Relaxed structures: HgTe

In HgTe, every Te atom was replaced by S or Se. Each began in the structure of HgTe, and the atoms and the lattice relaxed within its symmetry.

HgTe (F-43m), relaxed in PBEsol (CP2K):
{"group": "F-43m", "cell": {"a": 6.58}, "sites": [["Hg", "4a", 0, 0, 0], ["Te", "4c", 0.25, 0.25, 0.25]]}

HgSe (F-43m), relaxed in PBEsol (CP2K):
{"group": "F-43m", "cell": {"a": 6.181}, "sites": [["Hg", "4a", 0, 0, 0], ["Se", "4c", 0.25, 0.25, 0.25]]}
